Relaxed structures: Rb2Cu2STe

A uniaxial stress strained Rb2Cu2STe along [010]. Positive strain is tensile. Indices refer to the conventional cell of the ordered crystal (Amm2). The atoms and the rest of the lattice relaxed, so that the only stress is the imposed one.

Rb2Cu2STe (Amm2), relaxed in PBEsol (Quantum ESPRESSO):
{"group": "Amm2", "cell": {"a": 5.031, "b": 5.238, "c": 15.098}, "sites": [["Cu", "4c", 0.2523, 0, 0.3736], ["Rb", "2a", 0, 0, 0.9974], ["Rb", "2b", 0.5, 0, 0.7095], ["S", "2b", 0.5, 0, 0.4884], ["Te", "2a", 0, 0, 0.2347]]}

Rb2Cu2STe (Amm2), -3% uniaxial strain along [010], relaxed in HSE06 (VASP):
{"group": "Amm2", "cell": {"a": 5.218, "b": 5.154, "c": 15.492}, "sites": [["Cu", "4c", 0.2551, 0, 0.6273], ["Rb", "2a", 0, 0, 0.9972], ["Rb", "2b", 0.5, 0, 0.2959], ["S", "2b", 0.5, 0, 0.5148], ["Te", "2a", 0, 0, 0.7603]]}

Rb2Cu2STe (Amm2), -3% uniaxial strain along [010], relaxed in PBEsol (Quantum ESPRESSO):
{"group": "Amm2", "cell": {"a": 5.06, "b": 5.079, "c": 15.2}, "sites": [["Cu", "4c", 0.2529, 0, 0.3733], ["Rb", "2a", 0, 0, 0.9996], ["Rb", "2b", 0.5, 0, 0.7078], ["S", "2b", 0.5, 0, 0.4873], ["Te", "2a", 0, 0, 0.2358]]}

Rb2Cu2STe (Amm2), -3% uniaxial strain along [010], relaxed in r2SCAN (VASP):
{"group": "Amm2", "cell": {"a": 5.119, "b": 5.151, "c": 15.373}, "sites": [["Cu", "4c", 0.2539, 0, 0.373], ["Rb", "2a", 0, 0, 0.9999], ["Rb", "2b", 0.5, 0, 0.7067], ["S", "2b", 0.5, 0, 0.4862], ["Te", "2a", 0, 0, 0.2383]]}

Rb2Cu2STe (Amm2), -1.5% uniaxial strain along [010], relaxed in HSE06 (VASP):
{"group": "Amm2", "cell": {"a": 5.205, "b": 5.234, "c": 15.45}, "sites": [["Cu", "4c", 0.2546, 0, 0.3728], ["Rb", "2a", 0, 0, 0.0019], ["Rb", "2b", 0.5, 0, 0.7048], ["S", "2b", 0.5, 0, 0.4856], ["Te", "2a", 0, 0, 0.2392]]}

Rb2Cu2STe (Amm2), -1.5% uniaxial strain along [010], relaxed in PBEsol (Quantum ESPRESSO):
{"group": "Amm2", "cell": {"a": 5.045, "b": 5.158, "c": 15.149}, "sites": [["Cu", "4c", 0.2526, 0, 0.3735], ["Rb", "2a", 0, 0, 0.9985], ["Rb", "2b", 0.5, 0, 0.7087], ["S", "2b", 0.5, 0, 0.4879], ["Te", "2a", 0, 0, 0.2352]]}

Rb2Cu2STe (Amm2), -1.5% uniaxial strain along [010], relaxed in r2SCAN (VASP):
{"group": "Amm2", "cell": {"a": 5.102, "b": 5.231, "c": 15.327}, "sites": [["Cu", "4c", 0.2535, 0, 0.3731], ["Rb", "2a", 0, 0, 0.9989], ["Rb", "2b", 0.5, 0, 0.7076], ["S", "2b", 0.5, 0, 0.4867], ["Te", "2a", 0, 0, 0.2377]]}

Rb2Cu2STe (Amm2), +1.5% uniaxial strain along [010], relaxed in HSE06 (VASP):
{"group": "Amm2", "cell": {"a": 5.192, "b": 5.393, "c": 15.396}, "sites": [["Cu", "4c", 0.254, 0, 0.3731], ["Rb", "2a", 0, 0, 0.0003], ["Rb", "2b", 0.5, 0, 0.7058], ["S", "2b", 0.5, 0, 0.4862], ["Te", "2a", 0, 0, 0.2387]]}

Rb2Cu2STe (Amm2), +1.5% uniaxial strain along [010], relaxed in PBEsol (Quantum ESPRESSO):
{"group": "Amm2", "cell": {"a": 5.018, "b": 5.315, "c": 15.048}, "sites": [["Cu", "4c", 0.252, 0, 0.3738], ["Rb", "2a", 0, 0, 0.9964], ["Rb", "2b", 0.5, 0, 0.7102], ["S", "2b", 0.5, 0, 0.489], ["Te", "2a", 0, 0, 0.2341]]}

Rb2Cu2STe (Amm2), +1.5% uniaxial strain along [010], relaxed in r2SCAN (VASP):
{"group": "Amm2", "cell": {"a": 5.071, "b": 5.39, "c": 15.236}, "sites": [["Cu", "4c", 0.2527, 0, 0.3734], ["Rb", "2a", 0, 0, 0.997], ["Rb", "2b", 0.5, 0, 0.7091], ["S", "2b", 0.5, 0, 0.4877], ["Te", "2a", 0, 0, 0.2366]]}

Rb2Cu2STe (Amm2), +3% uniaxial strain along [010], relaxed in HSE06 (VASP):
{"group": "Amm2", "cell": {"a": 5.172, "b": 5.473, "c": 15.314}, "sites": [["Cu", "4c", 0.2535, 0, 0.3733], ["Rb", "2a", 0, 0, 0.9994], ["Rb", "2b", 0.5, 0, 0.7065], ["S", "2b", 0.5, 0, 0.487], ["Te", "2a", 0, 0, 0.2378]]}

Rb2Cu2STe (Amm2), +3% uniaxial strain along [010], relaxed in PBEsol (Quantum ESPRESSO):
{"group": "Amm2", "cell": {"a": 5.007, "b": 5.394, "c": 15.002}, "sites": [["Cu", "4c", 0.2518, 0, 0.3739], ["Rb", "2a", 0, 0, 0.9954], ["Rb", "2b", 0.5, 0, 0.7107], ["S", "2b", 0.5, 0, 0.4895], ["Te", "2a", 0, 0, 0.2337]]}

Rb2Cu2STe (Amm2), +3% uniaxial strain along [010], relaxed in r2SCAN (VASP):
{"group": "Amm2", "cell": {"a": 5.057, "b": 5.47, "c": 15.182}, "sites": [["Cu", "4c", 0.2523, 0, 0.3736], ["Rb", "2a", 0, 0, 0.996], ["Rb", "2b", 0.5, 0, 0.7097], ["S", "2b", 0.5, 0, 0.4883], ["Te", "2a", 0, 0, 0.236]]}

Rb2Cu2STe (Amm2), +3% uniaxial strain along [010], other dimensions held, relaxed in HSE06 (VASP):
{"group": "Amm2", "cell": {"a": 5.195, "b": 5.473, "c": 15.414}, "sites": [["Cu", "4c", 0.2538, 0, 0.3733], ["Rb", "2a", 0, 0, 0.9996], ["Rb", "2b", 0.5, 0, 0.7059], ["S", "2b", 0.5, 0, 0.4862], ["Te", "2a", 0, 0, 0.2389]]}

Rb2Cu2STe (Amm2), +3% uniaxial strain along [010], other dimensions held, relaxed in PBEsol (Quantum ESPRESSO):
{"group": "Amm2", "cell": {"a": 5.03, "b": 5.394, "c": 15.095}, "sites": [["Cu", "4c", 0.2519, 0, 0.3739], ["Rb", "2a", 0, 0, 0.9959], ["Rb", "2b", 0.5, 0, 0.7102], ["S", "2b", 0.5, 0, 0.4887], ["Te", "2a", 0, 0, 0.2347]]}

Rb2Cu2STe (Amm2), +3% uniaxial strain along [010], other dimensions held, relaxed in r2SCAN (VASP):
{"group": "Amm2", "cell": {"a": 5.085, "b": 5.47, "c": 15.278}, "sites": [["Cu", "4c", 0.2526, 0, 0.3735], ["Rb", "2a", 0, 0, 0.9965], ["Rb", "2b", 0.5, 0, 0.7093], ["S", "2b", 0.5, 0, 0.4874], ["Te", "2a", 0, 0, 0.237]]}
